Relaxed structures: La3Sc

Superlattices of La3Sc and La3Lu were built with (001) interfaces. Each has n planes of Sc and then n of Lu, and n was varied. Indices refer to the conventional cell of the ordered crystal (Imm2). On the hexagonal axes of the simpler crystal in which Sc and La aren't told apart, (001) is of the type {10-10}. Each stands free: its atoms and lattice relaxed, so the two kinds of layer share one in-plane lattice. The two pure crystals are given unstrained, in the same structure.

La6LuSc (Pmm2), 1 + 1 superlattice, relaxed in PBEsol:
{"group": "Pmm2", "cell": {"a": 3.614, "b": 11.596, "c": 6.168}, "sites": [["La", "1b", 0, 0.5, 0.6725], ["La", "1c", 0.5, 0, 0.1726], ["La", "2g", 0, 0.2587, 0.3246], ["La", "2h", 0.5, 0.2468, 0.8333], ["Lu", "1a", 0, 0, 0.6709], ["Sc", "1d", 0.5, 0.5, 0.1683]]}

La6LuSc (Pmm2), 2 + 2 superlattice, relaxed in r2SCAN:
{"group": "Pmm2", "cell": {"a": 3.74, "b": 11.806, "c": 12.679}, "sites": [["La", "1b", 0, 0.5, 0.335], ["La", "1b", 0, 0.5, 0.8403], ["La", "1c", 0.5, 0, 0.0925], ["La", "1c", 0.5, 0, 0.5835], ["La", "2g", 0, 0.2593, 0.6643], ["La", "2g", 0, 0.2645, 0.163], ["La", "2h", 0.5, 0.2366, 0.4111], ["La", "2h", 0.5, 0.2402, 0.9164], ["Lu", "1a", 0, 0, 0.8352], ["Lu", "1d", 0.5, 0.5, 0.5839], ["Sc", "1a", 0, 0, 0.3351], ["Sc", "1d", 0.5, 0.5, 0.0849]]}

La6LuSc (Pmm2), 2 + 2 superlattice, relaxed in PBEsol:
{"group": "Pmm2", "cell": {"a": 3.599, "b": 11.617, "c": 12.327}, "sites": [["La", "1b", 0, 0.5, 0.3327], ["La", "1b", 0, 0.5, 0.8387], ["La", "1c", 0.5, 0, 0.0903], ["La", "1c", 0.5, 0, 0.5816], ["La", "2g", 0, 0.2542, 0.6654], ["La", "2g", 0, 0.2572, 0.164], ["La", "2h", 0.5, 0.2428, 0.4131], ["La", "2h", 0.5, 0.2461, 0.9165], ["Lu", "1a", 0, 0, 0.8351], ["Lu", "1d", 0.5, 0.5, 0.5839], ["Sc", "1a", 0, 0, 0.3346], ["Sc", "1d", 0.5, 0.5, 0.085]]}

La6LuSc (Pmm2), 3 + 3 superlattice, relaxed in r2SCAN:
{"group": "Pmm2", "cell": {"a": 3.741, "b": 11.808, "c": 19.014}, "sites": [["La", "1b", 0, 0.5, 0.2271], ["La", "1b", 0, 0.5, 0.5551], ["La", "1b", 0, 0.5, 0.8951], ["La", "1c", 0.5, 0, 0.0622], ["La", "1c", 0.5, 0, 0.3887], ["La", "1c", 0.5, 0, 0.7238], ["La", "2g", 0, 0.2593, 0.7771], ["La", "2g", 0, 0.264, 0.4394], ["La", "2g", 0, 0.2656, 0.1095], ["La", "2h", 0.5, 0.2356, 0.2741], ["La", "2h", 0.5, 0.2409, 0.9454], ["La", "2h", 0.5, 0.2414, 0.6088], ["Lu", "1a", 0, 0, 0.5544], ["Lu", "1a", 0, 0, 0.8913], ["Lu", "1d", 0.5, 0.5, 0.7226], ["Sc", "1a", 0, 0, 0.2238], ["Sc", "1d", 0.5, 0.5, 0.0585], ["Sc", "1d", 0.5, 0.5, 0.3888]]}

La6LuSc (Pmm2), 3 + 3 superlattice, relaxed in PBEsol:
{"group": "Pmm2", "cell": {"a": 3.599, "b": 11.616, "c": 18.49}, "sites": [["La", "1b", 0, 0.5, 0.2251], ["La", "1b", 0, 0.5, 0.5535], ["La", "1b", 0, 0.5, 0.8934], ["La", "1c", 0.5, 0, 0.061], ["La", "1c", 0.5, 0, 0.3876], ["La", "1c", 0.5, 0, 0.723], ["La", "2g", 0, 0.2541, 0.7775], ["La", "2g", 0, 0.2578, 0.441], ["La", "2g", 0, 0.2579, 0.1097], ["La", "2h", 0.5, 0.2429, 0.2754], ["La", "2h", 0.5, 0.2462, 0.6099], ["La", "2h", 0.5, 0.2466, 0.9453], ["Lu", "1a", 0, 0, 0.5545], ["Lu", "1a", 0, 0, 0.8914], ["Lu", "1d", 0.5, 0.5, 0.7226], ["Sc", "1a", 0, 0, 0.2237], ["Sc", "1d", 0.5, 0.5, 0.0583], ["Sc", "1d", 0.5, 0.5, 0.3883]]}

La3Lu (Imm2), relaxed in PBEsol:
{"group": "Imm2", "cell": {"a": 3.63, "b": 11.684, "c": 6.212}, "sites": [["La", "2b", 0, 0.5, 0.6699], ["La", "4d", 0, 0.2536, 0.3305], ["Lu", "2a", 0, 0, 0.6691]]}
